Relaxed structures: GeSiO4

Shear strain was applied to GeSiO4 between [010] and [100]. The strain is the decrease of the right angle between them, in hundredths of a radian. Indices refer to the conventional cell of the ordered crystal (C2221). On the tetragonal axes of the simpler crystal in which Si and Ge aren't told apart, [010] is of the type <110> and [100] is of the type <110>. Only the atoms relaxed in the strained cells.

GeSiO4 (C2221), +1.2% shear strain between [010] and [100], relaxed in PBE (GPAW) (doubtful):
{"group": "P2_1", "cell": {"a": 5.041, "b": 7.113, "c": 5.102, "beta": 90.03}, "sites": [["Ge", "2a", 0.1868, 0.9993, 0.1898], ["O", "2a", 0.1522, 0.5584, 0.772], ["O", "2a", 0.2296, 0.9395, 0.8557], ["O", "2a", 0.2642, 0.7975, 0.377], ["O", "2a", 0.3688, 0.2047, 0.2662], ["Si", "2a", 0.3137, 0.7505, 0.6895]]}

GeSiO4 (C2221), +2.4% shear strain between [010] and [100], relaxed in PBE (GPAW) (doubtful):
{"group": "P2_1", "cell": {"a": 5.011, "b": 7.113, "c": 5.133, "beta": 90.03}, "sites": [["Ge", "2a", 0.1853, 0.9987, 0.1914], ["O", "2a", 0.1561, 0.5574, 0.7728], ["O", "2a", 0.2306, 0.9384, 0.8597], ["O", "2a", 0.263, 0.7986, 0.3811], ["O", "2a", 0.3648, 0.2058, 0.2673], ["Si", "2a", 0.3153, 0.7511, 0.6912]]}

GeSiO4 (C2221), +3.6% shear strain between [010] and [100], relaxed in PBE (GPAW) (doubtful):
{"group": "P2_1", "cell": {"a": 4.98, "b": 7.113, "c": 5.163, "beta": 90.03}, "sites": [["Ge", "2a", 0.1839, 0.998, 0.1931], ["O", "2a", 0.1599, 0.5565, 0.7735], ["O", "2a", 0.2316, 0.9373, 0.8637], ["O", "2a", 0.2619, 0.7998, 0.3852], ["O", "2a", 0.3609, 0.2068, 0.2682], ["Si", "2a", 0.3168, 0.7516, 0.6929]]}
